Monoclinic SrAg4CaO4 from first principles

SrAg4CaO4 was derived from SrAg4PbO4 (C2; itself made from Cu2PbO2 by substitution) by replacing Pb by Ca.

The geometry is from PBE (our DFT code, 420 eV cutoff) under symmetry constraints. Single-point runs followed with r2SCAN+rVV10 (our DFT code). Values from the machine-learned potential MACE-MPA-0 follow a separate relaxation.

Computing times, on virtual CPUs of a shared Intel Xeon (Granite Rapids) server
Method | k-points | One run
PBE (our DFT code) | 5×5×5 | 77 s on 1 CPU
r2SCAN+rVV10 (our DFT code) | 5×5×5 | 95 s on 1 CPU
MACE-MPA-0 | n/a | under 1 s on 1 CPU
One run is the wall time to compute the 10-atom cell from scratch, at fixed geometry with those k-points, plus any analysis of its bands, orbitals and charges, which differs between methods.

A machine-learned potential finds that this structure, once disturbed, distorts and gains at least 22 meV per atom.

data_SrAg4CaO4
_symmetry_space_group_name_H-M 'C2'
_symmetry_Int_Tables_number 5
_cell_length_a 8.766
_cell_length_b 9.017
_cell_length_c 6.473
_cell_angle_alpha 90
_cell_angle_beta 132.35
_cell_angle_gamma 90
loop_
_atom_site_label
_atom_site_fract_x
_atom_site_fract_y
_atom_site_fract_z
O1 0.304 0.9112 0.0311
O2 0.2938 0.0827 0.5016
Sr1 0 0.5932 0
Ag1 0.4966 0.4949 0.2399
Ag2 0.2437 0.2491 0.2375
Ca1 0 0.4311 0.5

At 0 K, MACE-MPA-0 finds it unstable, with imaginary vibration in a supercell of 80 atoms (down to 35i cm⁻¹).

Band gap (eV): PBE gives 1.41, r2SCAN+rVV10 gives 1.63
Formation energy (eV/atom): PBE gives −1.167, MACE-MPA-0 gives −1.265
Volume per atom (Å³): PBE gives 18.90, MACE-MPA-0 gives 18.44
Bulk modulus (GPa): MACE-MPA-0 gives 34

In PBE the gap is nearly direct; the valence edge is mainly Ag d and O p; the conduction edge is mainly Ag d and O p. Local-orbital PBEsol in the program SIESTA disagrees on the volume per atom, giving 16.11 Å³.